Relaxed structures: Ti2N2S

A uniaxial stress strained Ti2N2S along [001]. Positive strain is tensile. The atoms and the rest of the lattice relaxed, so that the only stress is the imposed one.

Ti2N2S (Cmc21), -2% uniaxial strain along [001], relaxed in r2SCAN:
{"group": "Cmc2_1", "cell": {"a": 11.439, "b": 5.975, "c": 5.225}, "sites": [["N", "8b", 0.2157, 0.1273, 0.1357], ["S", "4a", 0, 0.2724, 0.6561], ["Ti", "8b", 0.1817, 0.1562, 0.7826]]}

Ti2N2S (Cmc21), -2% uniaxial strain along [001], relaxed in PBEsol:
{"group": "Cmc2_1", "cell": {"a": 11.328, "b": 5.941, "c": 5.192}, "sites": [["N", "8b", 0.214, 0.1295, 0.1389], ["S", "4a", 0, 0.2759, 0.6482], ["Ti", "8b", 0.1809, 0.156, 0.7834]]}

Ti2N2S (Cmc21), -1% uniaxial strain along [001], relaxed in r2SCAN:
{"group": "Cmc2_1", "cell": {"a": 11.423, "b": 5.952, "c": 5.279}, "sites": [["N", "8b", 0.2166, 0.1262, 0.1335], ["S", "4a", 0, 0.2722, 0.659], ["Ti", "8b", 0.1822, 0.1561, 0.7833]]}

Ti2N2S (Cmc21), -1% uniaxial strain along [001], relaxed in PBEsol:
{"group": "Cmc2_1", "cell": {"a": 11.33, "b": 5.922, "c": 5.245}, "sites": [["N", "8b", 0.2153, 0.1281, 0.136], ["S", "4a", 0, 0.2742, 0.6527], ["Ti", "8b", 0.1816, 0.1558, 0.784]]}

Ti2N2S (Cmc21), +1% uniaxial strain along [001], relaxed in r2SCAN:
{"group": "Cmc2_1", "cell": {"a": 11.387, "b": 5.917, "c": 5.385}, "sites": [["N", "8b", 0.2182, 0.1238, 0.1287], ["S", "4a", 0, 0.2722, 0.6674], ["Ti", "8b", 0.1835, 0.1559, 0.784]]}

Ti2N2S (Cmc21), +1% uniaxial strain along [001], relaxed in PBEsol:
{"group": "Cmc2_1", "cell": {"a": 11.287, "b": 5.886, "c": 5.351}, "sites": [["N", "8b", 0.217, 0.1257, 0.1313], ["S", "4a", 0, 0.2745, 0.66], ["Ti", "8b", 0.1828, 0.1556, 0.785]]}

Ti2N2S (Cmc21), +2% uniaxial strain along [001], relaxed in r2SCAN:
{"group": "Cmc2_1", "cell": {"a": 11.369, "b": 5.899, "c": 5.438}, "sites": [["N", "8b", 0.219, 0.1225, 0.1263], ["S", "4a", 0, 0.2725, 0.6719], ["Ti", "8b", 0.1842, 0.1559, 0.7841]]}

Ti2N2S (Cmc21), +2% uniaxial strain along [001], relaxed in PBEsol:
{"group": "Cmc2_1", "cell": {"a": 11.277, "b": 5.869, "c": 5.404}, "sites": [["N", "8b", 0.2179, 0.1241, 0.1286], ["S", "4a", 0, 0.2745, 0.6654], ["Ti", "8b", 0.1836, 0.1558, 0.7851]]}

Ti2N2S (Cmc21), +2% uniaxial strain along [001], other dimensions held, relaxed in r2SCAN:
{"group": "Cmc2_1", "cell": {"a": 11.405, "b": 5.934, "c": 5.438}, "sites": [["N", "8b", 0.2199, 0.1218, 0.125], ["S", "4a", 0, 0.2691, 0.6769], ["Ti", "8b", 0.1849, 0.1553, 0.7829]]}

Ti2N2S (Cmc21), +2% uniaxial strain along [001], other dimensions held, relaxed in PBEsol:
{"group": "Cmc2_1", "cell": {"a": 11.301, "b": 5.902, "c": 5.404}, "sites": [["N", "8b", 0.2187, 0.1233, 0.1274], ["S", "4a", 0, 0.2721, 0.6699], ["Ti", "8b", 0.1842, 0.1553, 0.784]]}
